Computed properties of Zn2Cd2Se2STe (Pmm2)

Zn2Cd2Se2STe was modelled from Cd4S3Te (Pmm2; itself made from Cd4Se3Te by substitution) by replacing 66.7% of the S by Se in an ordered pattern, then replacing 50% of the Cd by Zn in an ordered pattern.

r2SCAN: meta-GGA DFT (VASP), gave the structure
HSE06+D3(BJ): hybrid DFT (VASP), at the r2SCAN geometry
PBE: plane-wave DFT (VASP), relaxed for itself

Computing times, on virtual CPUs of a shared server
Method | k-points | One run
r2SCAN (VASP) | 6×3×4 | not given
r2SCAN (GPAW) | 6×3×4 | 3.4 min on 8 CPUs
PBE (VASP) | 6×3×4 | not given
GLLB-SC (GPAW) | 6×3×4 | 91 s on 2 CPUs
HSE06+D3(BJ) (VASP) | 3×2×3 | not given
One run is the wall time to compute the 8-atom cell from scratch, at fixed geometry with those k-points, plus any analysis of its bands, orbitals and charges, which differs between methods.

Spin-orbit coupling is left out of the properties listed below, though the crystal holds Te. The formation energy's elemental references include the S8 molecule. In r2SCAN, the valence edge lies off the points of symmetry and was only roughly located, which at times puts the hole mass 10% or more off.

Orthorhombic, Pmm2 (No. 25), with a = 4.184 Å, b = 8.368 Å, c = 5.983 Å
Se 2h (1/2, 0.239, 0.274)
S 1a (0, 0, 0.722)
Cd 2g (0, 0.230, 0.003)
Zn 1c (1/2, 0, 0.522), 1d (1/2, 1/2, 0.471)
Te 1b (0, 1/2, 0.730)

Cd has 1 S at 2.55, 2 Se at 2.65 and 1 Te at 2.79 Å.

Band gap (eV): r2SCAN gives 1.11, HSE06+D3(BJ) gives 1.60, PBE gives 0.56
Formation energy (eV/atom): r2SCAN gives −0.724, PBE gives −0.591
Volume per atom (Å³): r2SCAN gives 26.18, PBE gives 27.04
Harmonic-mean electron mass (m_e): r2SCAN gives 0.117, PBE gives 0.076
Harmonic-mean hole mass (m_e): r2SCAN gives 0.45

In r2SCAN the valence edge is mainly Te p and Se p. In GPAW, r2SCAN gives a harmonic-mean hole mass of 0.26 m_e.

At 0 K, the machine-learned potential PET-MAD-S 1.6 finds no imaginary vibration in a supercell of 32 atoms. Its r2SCAN energy of mixing from Cd4Se2STe and Zn4Se2STe in the Pmm2 structure is +19 meV/atom.